Triclinic La2MnSiO6 from first principles

This crystal was built from La2NiSiO6 (P-1; itself made from LaCoO3 by substitution) by replacing Ni by Mn.

Method
The DFT code relaxed the cell in PBE, with the DFT code's soft PAW datasets, plane waves to 420 eV, Gaussian smearing of 0.1 eV. That geometry also served for the hybrid HSEsol. A copy was also relaxed with the machine-learned potential SevenNet-l3i5.

Computing times, on virtual CPUs of a shared Intel Xeon (Granite Rapids) server
Method | k-points | One run
PBE | 8×8×8 | 84 s on 16 CPUs
r2SCAN | 8×8×8 | 97 s on 16 CPUs
HSEsol | 4×4×4 | 6.3 min on 12 CPUs
SevenNet-l3i5 | n/a | 1.4 s on 1 CPU
One run is the wall time to compute the 10-atom cell from scratch, at fixed geometry with those k-points, plus any analysis of its bands, orbitals and charges, which differs between methods.

The relaxed crystal lies within 0.1 Å of the higher symmetry C2/m. In a test of crystals so near a higher symmetry, about one in twenty had stopped over 1 meV per atom short of its minimum. The formation energy's elemental references include antiferromagnetic fcc Mn. Bulk La2MnSiO6 was computed with parallel spins. At its relaxed geometry under PBE, the lower of two antiparallel starts ends about 15 meV per magnetic atom lower, so the moment, gap and stability given are not the ground state's.

Properties
Property | Method and value
Band gap (eV) | PBE gives 1.51, HSEsol gives 3.64
Formation energy (eV/atom) | PBE gives −2.802
Spin moment per atom (μB) | PBE gives 0.50, HSEsol gives 0.50
Volume per atom (Å³) | PBE gives 11.86, SevenNet-l3i5 gives 12.00
Bulk modulus (GPa) | SevenNet-l3i5 gives 158

In PBE the valence edge is mainly Mn d and O p; the conduction edge is mainly Mn d and La f.

Stability
At 0 K, SevenNet-l3i5 finds it unstable, with imaginary vibration in a supercell of 80 atoms (down to 52i cm⁻¹).

Structure
The crystal is triclinic (P-1). Its primitive cell in fractional coordinates:
a, b, c = 5.475, 5.48, 5.535 Å; α, β, γ = 60.66°, 60.47°, 60.18°
O 0.2243 0.2641 0.3172
O 0.7757 0.7359 0.6828
O 0.311 0.7304 0.6872
O 0.689 0.2696 0.3128
O 0.727 0.8469 0.1976
O 0.273 0.1531 0.8024
Si 0.5 0 0.5
Mn 0 0.5 0
La 0.751 0.2547 0.7425
La 0.249 0.7453 0.2575